Relaxed structures: In2GaP3

One point defect at a time was put into In2GaP3: Ga vacancy; P interstitial. The perfect cell has 24 atoms. Its lattice was held, and the atoms relaxed.

In2GaP3 (Pmn21), relaxed in WC (SIESTA):
{"group": "Pmn2_1", "cell": {"a": 4.076, "b": 12.292, "c": 5.748}, "sites": [["Ga", "2a", 0, 0.576, 0.9945], ["In", "2a", 0, 0.2623, 0.9993], ["In", "2a", 0, 0.912, 0.0028], ["P", "2a", 0, 0.0864, 0.7636], ["P", "2a", 0, 0.4275, 0.7256], ["P", "2a", 0, 0.7367, 0.7642]]}

A neutral Ga vacancy in In2GaP3 (Pmn21), 24-atom cell, relaxed in r2SCAN (our DFT code):
23
Lattice="4.063 0 5.7372 -4.063 0 5.7372 0 -12.2619 0" pbc="T T T"
In -2.032 -11.258 2.868
P 2.032 -7.199 2.9
P 0.129 -11.251 4.172
P 0.02 -7.138 4.18
P -0.009 -3.345 4.361
In 0.026 -1.122 5.63
Ga 0.016 -5.315 5.709
In -3.936 -9.28 5.774
In -0.127 -9.28 5.774
P 2.032 -5.333 7.031
P -2.032 -5.437 7.143
P -2.032 -1.101 7.119
P 2.032 -9.117 7.203
P 2.032 -1.123 7.178
In -2.032 -10.918 8.095
Ga 2.032 -7.168 8.547
In -2.032 -3.253 8.563
In 2.032 -3.268 8.557
P -0.129 -11.251 9.91
P -0.02 -7.138 9.917
P 0.009 -3.345 10.098
Ga -0.016 -5.315 11.446
In -0.026 -1.122 11.367

A neutral Ga vacancy in In2GaP3 (Pmn21), 24-atom cell, relaxed in PBEsol (our DFT code):
23
Lattice="4.0473 0 5.7114 -4.0473 0 5.7114 0 -12.211 0" pbc="T T T"
In -2.024 -11.204 2.864
P 2.024 -7.211 2.86
P 0.133 -11.196 4.161
P 0.034 -7.119 4.154
P -0.008 -3.328 4.339
In 0.027 -1.113 5.605
Ga 0.019 -5.297 5.68
In -3.905 -9.232 5.763
In -0.142 -9.232 5.763
P 2.024 -5.308 7.001
P -2.024 -5.436 7.097
P -2.024 -1.086 7.095
P 2.024 -1.11 7.149
P 2.024 -9.08 7.166
In -2.024 -10.852 8.068
Ga 2.024 -7.142 8.511
In -2.024 -3.247 8.517
In 2.024 -3.249 8.516
P -0.133 -11.196 9.872
P -0.034 -7.119 9.865
P 0.008 -3.328 10.051
In -0.027 -1.113 11.316
Ga -0.019 -5.297 11.391

A neutral Ga vacancy in In2GaP3 (Pmn21), 24-atom cell, relaxed in WC (SIESTA):
23
Lattice="4.0755 0 5.748 -4.0755 0 5.748 0 -12.2918 0" pbc="T T T"
In -2.038 -11.28 2.888
P 0.135 -11.265 4.193
P 0.037 -7.177 4.18
P -0.008 -3.347 4.363
In 0.026 -1.119 5.641
Ga 0.022 -5.335 5.71
In -3.912 -9.294 5.82
In -0.164 -9.294 5.82
P 2.038 -5.341 7.046
P -2.038 -5.476 7.137
P -2.038 -1.081 7.146
P 2.038 -9.147 7.208
P 2.038 -1.116 7.194
In -2.038 -10.897 8.12
P -2.038 -7.279 8.611
Ga 2.038 -7.194 8.56
In -2.038 -3.267 8.566
In 2.038 -3.269 8.569
P -0.135 -11.265 9.941
P -0.037 -7.177 9.928
P 0.008 -3.347 10.111
In -0.026 -1.119 11.389
Ga -0.022 -5.335 11.458

A neutral P interstitial in In2GaP3 (Pmn21), 24-atom cell, relaxed in r2SCAN (our DFT code):
25
Lattice="4.063 0 5.7372 -4.063 0 5.7372 0 -12.2619 0" pbc="T T T"
Ga 1.837 -6.999 2.791
In -1.966 -3.267 2.889
In 1.483 -10.223 3.309
P -0.11 -7.003 4.228
P 0.103 -3.263 4.37
P -0.414 -11.074 4.73
In 3.496 -9.209 5.359
In 0.671 -1.024 5.439
Ga 0.002 -5.185 5.73
In -0.35 -8.899 5.984
In -3.514 -1.268 6.052
P -2.048 -5.267 6.991
P 2.029 -5.281 7.044
P -2.604 -8.801 7.052
P 1.811 -9.045 7.301
P -1.31 -1.373 7.306
P 2.406 -1.115 7.288
In 2.027 -11.233 8.556
Ga 1.955 -7.074 8.607
In -1.87 -3.419 8.677
P -1.627 -0.251 9.139
P -0.143 -7.027 9.815
P 0.116 -11.642 10.146
P 0.139 -3.299 10.235
Ga -0.009 -5.287 11.443

A neutral P interstitial in In2GaP3 (Pmn21), 24-atom cell, relaxed in PBEsol (our DFT code):
25
Lattice="4.0473 0 5.7114 -4.0473 0 5.7114 0 -12.211 0" pbc="T T T"
Ga 1.831 -6.974 2.785
In -1.973 -3.25 2.877
In 1.445 -10.176 3.294
P -0.105 -6.983 4.217
P 0.091 -3.248 4.351
P -0.435 -11.046 4.731
In 3.473 -9.177 5.321
In 0.707 -1.023 5.395
Ga 0.004 -5.165 5.711
In -0.356 -8.866 5.969
In -3.467 -1.253 6.033
P -2.619 -8.759 7.009
P 2.024 -5.258 7.015
P -2.041 -5.246 6.956
P 1.809 -9.008 7.262
P -1.263 -1.371 7.268
P 2.417 -1.114 7.254
In 2.019 -11.189 8.509
Ga 1.954 -7.046 8.574
In -1.876 -3.402 8.634
P -1.627 -0.25 9.098
P -0.142 -7.002 9.767
P 0.115 -11.584 10.105
P 0.125 -3.265 10.192
Ga -0.01 -5.261 11.39

A neutral P interstitial in In2GaP3 (Pmn21), 24-atom cell, relaxed in WC (SIESTA):
25
Lattice="4.0755 0 5.748 -4.0755 0 5.748 0 -12.2918 0" pbc="T T T"
Ga 1.84 -7.023 2.797
In -1.991 -3.271 2.899
In 1.453 -10.239 3.313
P -0.106 -7.034 4.249
P 0.091 -3.268 4.379
P -0.438 -11.12 4.767
In 3.48 -9.246 5.341
In 0.727 -1.029 5.425
Ga 0.005 -5.2 5.75
In -0.367 -8.927 6.016
In -3.479 -1.256 6.076
P -2.651 -8.816 7.046
P -2.057 -5.278 7.002
P 2.038 -5.291 7.065
P 1.82 -9.068 7.309
P -1.257 -1.384 7.313
P 2.443 -1.123 7.302
In 2.038 -11.263 8.563
Ga 1.968 -7.091 8.634
In -1.891 -3.422 8.688
P -1.636 -0.247 9.151
P -0.146 -7.05 9.829
P 0.122 -11.664 10.169
P 0.121 -3.283 10.261
Ga -0.013 -5.297 11.464
